Relaxed structures: NbTi5O12

One point defect at a time was put into NbTi5O12: O vacancy (site 4 of 5); Ti vacancy (site 2 of 3); Ti vacancy (site 3 of 3). The perfect cell has 36 atoms. Its lattice was held, and the atoms relaxed.

NbTi5O12 (C2/m), relaxed in r2SCAN:
{"group": "C2/m", "cell": {"a": 8.841, "b": 6.576, "c": 7.188, "beta": 113.29}, "sites": [["Nb", "2c", 0, 0, 0.5], ["O", "4g", 0, 0.304, 0], ["O", "4i", 0.066, 0.5, 0.371], ["O", "4i", 0.102, 0, 0.296], ["O", "4i", 0.2312, 0, 0.0347], ["O", "8j", 0.1681, 0.1977, 0.6683], ["Ti", "2a", 0, 0, 0], ["Ti", "4i", 0.1615, 0.5, 0.1628], ["Ti", "4i", 0.1624, 0.5, 0.6733]]}

A neutral O vacancy (site 4 of 5) in NbTi5O12 (C2/m), 36-atom cell, relaxed in r2SCAN:
35
Lattice="0 -6.5757 0 -1.5522 3.2878 -6.6085 8.8406 0 0.0355" pbc="T T T"
O 0.327 -3.288 -6.557
O 2.809 -1.989 -6.526
O 2.809 1.989 -6.526
Ti 2.776 0 -6.439
O 4.761 0 -6.276
Ti 3.752 -3.288 -5.541
Ti -0.524 0 -5.503
Ti 0.553 -3.288 -4.776
O 7.405 -3.288 -4.653
O 2.922 0 -4.546
O 0.394 -1.388 -4.401
O 0.394 1.388 -4.401
O 4.85 -1.99 -4.328
Ti 4.907 0 -4.305
O 4.85 1.99 -4.328
O 2.321 -3.288 -4.08
O 6.823 0 -4.139
Nb 5.967 -3.288 -3.363
Nb 1.395 0 -3.284
O 4.911 0 -2.374
O 2.399 -5.182 -2.203
O 6.97 -4.565 -2.176
Ti 2.776 -3.288 -2.192
O 6.97 -2.01 -2.176
O 2.399 -1.393 -2.203
Ti 6.841 0 -2.178
O -0.06 0 -1.967
O 4.552 -3.288 -1.838
Ti 3.399 0 -1.176
Ti 7.675 -3.288 -0.818
O 2.466 -3.288 -0.268
O 6.815 0 -0.189
O -0.012 -4.571 -0.072
O -0.012 -2.004 -0.072
Ti 8.714 0 -0.008

A neutral O vacancy (site 4 of 5) in NbTi5O12 (C2/m), 36-atom cell, relaxed in PBEsol:
35
Lattice="0 -6.5676 0 -1.5327 3.2838 -6.5801 8.8114 0 0.0161" pbc="T T T"
O 0.326 -3.284 -6.547
O 2.802 -1.984 -6.507
O 2.802 1.984 -6.507
Ti 2.76 0 -6.403
O 4.737 0 -6.27
Ti 3.764 -3.284 -5.505
Ti -0.534 0 -5.512
Ti 0.557 -3.284 -4.772
O 7.413 -3.284 -4.631
O 2.933 0 -4.526
O 0.426 -1.365 -4.403
O 0.426 1.365 -4.403
O 4.839 -1.983 -4.331
Ti 4.902 0 -4.306
O 4.839 1.983 -4.331
O 2.317 -3.284 -4.064
O 6.818 0 -4.138
Nb 5.946 -3.284 -3.356
Nb 1.394 0 -3.265
O 4.905 0 -2.381
O 2.414 -5.196 -2.207
O 6.959 -4.565 -2.181
Ti 2.779 -3.284 -2.197
O 6.959 -2.003 -2.181
O 2.414 -1.372 -2.207
Ti 6.829 0 -2.188
O -0.047 0 -1.945
O 4.547 -3.284 -1.833
Ti 3.427 0 -1.142
Ti 7.63 -3.284 -0.841
O 2.438 -3.284 -0.301
O 6.779 0 -0.212
O 8.791 -4.566 -0.045
O 8.791 -2.001 -0.045
Ti 8.672 0 -0.005

A neutral Ti vacancy (site 2 of 3) in NbTi5O12 (C2/m), 36-atom cell, relaxed in r2SCAN:
35
Lattice="0 -6.5757 0 -1.5522 3.2878 -6.6085 8.8406 0 0.0355" pbc="T T T"
O 0.345 -3.283 -6.594
O 2.847 -2.002 -6.57
O 2.839 1.998 -6.58
O 7.231 -1.324 -6.541
O 7.239 1.293 -6.543
Ti -1.464 3.214 -6.543
O 4.786 -0.007 -6.321
Ti 3.733 -3.302 -5.448
Ti -0.527 -0.142 -5.445
O 7.191 -3.265 -4.657
O 2.905 0.034 -4.617
O 0.35 1.267 -4.458
O 4.822 -1.977 -4.375
O 0.439 -1.224 -4.367
Ti 4.901 0.017 -4.42
O 4.852 1.979 -4.373
O 2.55 -3.315 -4.086
O 6.775 -0.025 -4.138
Nb 1.335 0.176 -3.371
Nb 5.93 -3.247 -3.31
O 4.904 0 -2.421
Ti 2.33 -3.21 -2.261
O 2.482 -5.248 -2.182
O 6.834 -4.583 -2.152
O 0.507 -3.317 -2.21
O 2.452 -1.296 -2.205
O 6.861 -1.985 -2.139
O -0.074 0.031 -1.953
Ti 6.781 0.026 -2.035
O 4.376 -3.27 -1.901
Ti 3.378 -0.017 -1.062
Ti 7.934 -3.293 -1.027
O 2.466 -3.307 -0.194
O 6.856 -0.009 -0.207
Ti 4.373 -3.315 -0.026

A neutral Ti vacancy (site 2 of 3) in NbTi5O12 (C2/m), 36-atom cell, relaxed in PBEsol:
35
Lattice="0 -6.5676 0 -1.5327 3.2838 -6.5801 8.8114 0 0.0161" pbc="T T T"
O 0.359 -3.28 -6.575
O 2.855 -1.999 -6.553
O 2.848 1.992 -6.563
O 7.218 -1.327 -6.532
O 7.227 1.292 -6.532
Ti -1.45 3.208 -6.509
O 4.783 -0.008 -6.311
Ti 3.738 -3.3 -5.438
Ti -0.511 -0.142 -5.423
O 7.178 -3.26 -4.651
O 2.907 0.036 -4.606
O 4.813 -1.972 -4.373
Ti 4.896 0.021 -4.413
O 0.354 1.266 -4.449
O 4.849 1.977 -4.367
O 0.454 -1.227 -4.348
O 2.554 -3.315 -4.076
O 6.767 -0.027 -4.134
Nb 1.341 0.175 -3.356
Nb 5.909 -3.235 -3.303
O 4.891 -0.001 -2.427
Ti 2.325 -3.206 -2.256
O 2.484 -5.237 -2.176
O 6.811 -4.578 -2.159
O 0.507 -3.312 -2.202
O 2.447 -1.293 -2.207
O 6.843 -1.978 -2.141
O -0.071 0.032 -1.951
Ti 6.765 0.029 -2.047
O 4.366 -3.264 -1.908
Ti 3.371 -0.019 -1.065
Ti 7.907 -3.293 -1.036
O 2.457 -3.304 -0.199
O 6.836 -0.009 -0.218
Ti 4.359 -3.313 -0.032

A neutral Ti vacancy (site 3 of 3) in NbTi5O12 (C2/m), 36-atom cell, relaxed in r2SCAN:
35
Lattice="0 -6.5757 0 -1.5522 3.2878 -6.6085 8.8406 0 0.0355" pbc="T T T"
O -1.447 -1.413 -6.505
O -1.453 1.391 -6.511
O 0.423 -3.288 -6.389
O 4.721 -0.008 -6.306
Ti -0.715 -0.014 -5.668
Ti 3.87 -3.306 -5.399
O 7.341 -3.286 -4.609
O 2.877 -0.007 -4.622
Ti 4.921 -0.012 -4.498
O 4.838 -2 -4.416
O 0.437 -1.295 -4.386
O 0.423 1.328 -4.406
O 4.836 1.982 -4.413
Ti 0.46 -3.21 -4.344
O 2.411 -3.282 -4.179
O 6.785 -0.007 -4.168
Nb 1.395 0.103 -3.351
Nb 5.981 -3.289 -3.129
O 0.552 -3.286 -2.518
O 4.854 -0.01 -2.427
O 6.78 -4.702 -2.281
O 6.785 -1.885 -2.276
O 2.427 -5.283 -2.176
O 2.42 -1.292 -2.172
Ti 2.313 -3.236 -2.111
Ti 6.764 -0.004 -2.1
O -0.068 0 -1.964
O 4.362 -3.292 -1.942
Ti 3.468 -0.036 -1.054
O 2.457 -3.291 -0.222
O 6.882 -0.007 -0.208
O 4.412 -5.296 0.004
Ti 4.483 -3.332 -0.011
O 4.409 -1.297 0.009
Ti 0.006 -0.025 -0.032

A neutral Ti vacancy (site 3 of 3) in NbTi5O12 (C2/m), 36-atom cell, relaxed in PBEsol:
35
Lattice="0 -6.5676 0 -1.5327 3.2838 -6.5801 8.8114 0 0.0161" pbc="T T T"
O -1.422 -1.414 -6.474
O -1.431 1.394 -6.478
O 0.44 -3.286 -6.365
O 4.727 -0.006 -6.298
Ti -0.699 -0.012 -5.64
Ti 3.864 -3.3 -5.389
O 7.322 -3.28 -4.61
O 2.883 -0.004 -4.612
Ti 4.917 -0.011 -4.493
O 4.831 -1.994 -4.413
O 0.446 -1.299 -4.369
O 0.43 1.329 -4.388
O 4.832 1.979 -4.41
Ti 0.467 -3.222 -4.329
O 2.412 -3.28 -4.165
O 6.779 -0.008 -4.16
Nb 1.399 0.084 -3.342
Nb 5.962 -3.286 -3.139
O 0.548 -3.283 -2.504
O 4.837 -0.007 -2.435
O 6.764 -4.697 -2.288
O 6.765 -1.881 -2.281
O 2.422 -5.274 -2.168
O 2.413 -1.291 -2.171
Ti 2.307 -3.24 -2.104
Ti 6.741 -0.005 -2.105
O 4.345 -3.287 -1.952
O -0.066 0 -1.96
Ti 3.456 -0.028 -1.058
O 2.456 -3.284 -0.218
O 6.859 -0.005 -0.217
O 4.4 -5.286 -0.007
Ti 4.47 -3.319 -0.024
O 4.399 -1.296 -0.003
Ti 0.006 -0.02 -0.036
